Relaxed structures: BaYCuNiO5

In BaYCuNiO5, one Cu atom in 4 was replaced by Fe or Ag. All runs used one cell of 36 atoms, in which the atoms and the lattice relaxed.

BaYCuNiO5 (P4mm), relaxed in r2SCAN:
{"group": "P4mm", "cell": {"a": 3.835, "c": 7.433}, "sites": [["Ba", "1b", 0.5, 0.5, 0.9973], ["Cu", "1a", 0, 0, 0.7277], ["Ni", "1a", 0, 0, 0.2649], ["O", "1a", 0, 0, 0.0105], ["O", "2c", 0, 0.5, 0.3083], ["O", "2c", 0, 0.5, 0.6896], ["Y", "1b", 0.5, 0.5, 0.5023]]}

BaYCuNiO5 (P4mm), relaxed in PBEsol:
{"group": "P4mm", "cell": {"a": 3.813, "c": 7.384}, "sites": [["Ba", "1a", 0, 0, 0.9977], ["Cu", "1b", 0.5, 0.5, 0.7294], ["Ni", "1b", 0.5, 0.5, 0.2634], ["O", "1b", 0.5, 0.5, 0.0089], ["O", "2c", 0, 0.5, 0.3088], ["O", "2c", 0, 0.5, 0.6899], ["Y", "1a", 0, 0, 0.5019]]}

Fe substituting for Cu in BaYCuNiO5 (P4mm), 1 in 4, spin-polarized, relaxed in r2SCAN:
{"group": "I4mm", "cell": {"a": 7.697, "c": 15.008}, "sites": [["Ba", "8c", 0.2442, 0.2442, 0.7492], ["Cu", "2a", 0, 0, 0.8897], ["Cu", "4b", 0, 0.5, 0.3852], ["Fe", "2a", 0, 0, 0.3765], ["Ni", "2a", 0, 0, 0.1215], ["Ni", "2a", 0, 0, 0.6161], ["Ni", "4b", 0, 0.5, 0.1177], ["O", "2a", 0, 0, 0.2523], ["O", "2a", 0, 0, 0.745], ["O", "4b", 0, 0.5, 0.246], ["O", "8d", 0, 0.2445, 0.4059], ["O", "8d", 0, 0.2505, 0.5935], ["O", "8d", 0, 0.2507, 0.9067], ["O", "8d", 0, 0.2516, 0.0954], ["Y", "8c", 0.2479, 0.2479, 0.0003]]}

Fe substituting for Cu in BaYCuNiO5 (P4mm), 1 in 4, spin-polarized, relaxed in PBEsol (doubtful):
{"group": "I4mm", "cell": {"a": 7.631, "c": 14.797}, "sites": [["Ba", "8c", 0.2452, 0.2452, 0.7491], ["Cu", "2a", 0, 0, 0.8891], ["Cu", "4b", 0, 0.5, 0.3832], ["Fe", "2a", 0, 0, 0.3798], ["Ni", "2a", 0, 0, 0.1204], ["Ni", "2a", 0, 0, 0.6153], ["Ni", "4b", 0, 0.5, 0.1177], ["O", "2a", 0, 0, 0.2548], ["O", "2a", 0, 0, 0.7454], ["O", "4b", 0, 0.5, 0.2466], ["O", "8d", 0, 0.2391, 0.4049], ["O", "8d", 0, 0.2495, 0.0966], ["O", "8d", 0, 0.2506, 0.5938], ["O", "8d", 0, 0.2507, 0.906], ["Y", "8c", 0.2474, 0.2474, 0.0003]]}

Ag substituting for Cu in BaYCuNiO5 (P4mm), 1 in 4, spin-polarized, relaxed in r2SCAN:
{"group": "I4mm", "cell": {"a": 7.736, "c": 15.054}, "sites": [["Ag", "2a", 0, 0, 0.3917], ["Ba", "8c", 0.2486, 0.2486, 0.7498], ["Cu", "2a", 0, 0, 0.8866], ["Cu", "4b", 0, 0.5, 0.3841], ["Ni", "2a", 0, 0, 0.115], ["Ni", "2a", 0, 0, 0.6168], ["Ni", "4b", 0, 0.5, 0.1182], ["O", "2a", 0, 0, 0.2398], ["O", "2a", 0, 0, 0.7439], ["O", "4b", 0, 0.5, 0.2453], ["O", "8d", 0, 0.2469, 0.9052], ["O", "8d", 0, 0.2495, 0.0935], ["O", "8d", 0, 0.2496, 0.5948], ["O", "8d", 0, 0.2643, 0.4094], ["Y", "8c", 0.2472, 0.2472, 0.0008]]}

Ag substituting for Cu in BaYCuNiO5 (P4mm), 1 in 4, spin-polarized, relaxed in PBEsol:
{"group": "I4mm", "cell": {"a": 7.688, "c": 14.841}, "sites": [["Ag", "2a", 0, 0, 0.8919], ["Ba", "8c", 0.2486, 0.2486, 0.2496], ["Cu", "2a", 0, 0, 0.3854], ["Cu", "4b", 0, 0.5, 0.3843], ["Ni", "2a", 0, 0, 0.1168], ["Ni", "2a", 0, 0, 0.6152], ["Ni", "4b", 0, 0.5, 0.118], ["O", "2a", 0, 0, 0.244], ["O", "2a", 0, 0, 0.7402], ["O", "4b", 0, 0.5, 0.245], ["O", "8d", 0, 0.2478, 0.4047], ["O", "8d", 0, 0.2499, 0.5946], ["O", "8d", 0, 0.2501, 0.0957], ["O", "8d", 0, 0.2635, 0.9089], ["Y", "8c", 0.247, 0.247, 0.5001]]}
